Tetragonal ScNbCu2 from first principles

This crystal was derived from ScTaCu2 (P4/mmm; itself made from CuZr by substitution) by replacing Ta by Nb.

PBEsol: plane-wave DFT (our DFT code), gave the structure
r2SCAN+SOC: meta-GGA DFT (our DFT code), relaxed for itself
PET-MAD-S 1.6: machine-learned potential, relaxed for itself
PBE: plane-wave DFT (VASP), relaxed for itself

Computing times, on virtual CPUs of a shared Intel Xeon (Granite Rapids) server
Method | k-points | One run
PBEsol (our DFT code) | 12×12×6 | 42 s on 1 CPU
PBE (VASP) | 12×12×6 | not given
r2SCAN+SOC (our DFT code) | 12×12×6 | 1.8 min on 4 CPUs
PET-MAD-S 1.6 | n/a | under 1 s on 1 CPU
One run is the wall time to compute the 4-atom cell from scratch, at fixed geometry with those k-points, plus any analysis of its bands, orbitals and charges, which differs between methods.

A machine-learned potential finds that this structure, once disturbed, distorts and gains at least 24 meV per atom. The density of states is a broadened average over interpolated bands, and can be 20% or more from the value at the Fermi level itself. The Fermi velocity is from interpolated bands, which at times puts it 10 to 20% too low.

The crystal is tetragonal (P4/mmm). Its primitive cell in fractional coordinates:
a, b, c = 3.129, 3.129, 6.331 Å; α, β, γ = 90°, 90°, 90°
Sc 0.5 0.5 0.5
Cu 0 0 0.7601
Cu 0 0 0.2399
Nb 0.5 0.5 0

At 0 K, PBEsol finds no imaginary vibration at the zone centre, though PET-MAD-S 1.6 finds it unstable, with imaginary vibration in a supercell of 64 atoms (down to 56i cm⁻¹).

Property | PBEsol | r2SCAN+SOC | PET-MAD-S 1.6 | PBE
Formation energy (eV/atom) | −0.009 | −0.014 | −0.012 | −0.009
Volume per atom (Å³) | 15.49 | 15.85 | 15.65 | 16.19
Bulk modulus (GPa) | 129 | n/a | 116 | n/a
Density of states at E_F (states/eV per atom) | 0.95 | 0.92 | n/a | 0.99
Shear modulus (GPa) | 36 | n/a | 42 | n/a
Debye temperature from elasticity (K) | 305 | n/a | 328 | n/a
Highest phonon at Γ (cm⁻¹) | 238 | n/a | 219 | n/a
Mean Fermi velocity (10⁵ m/s) | 2.5 | 2.6 | n/a | 2.4

It has no band gap in PBEsol, and the states at the Fermi level are mainly Nb d and Sc d.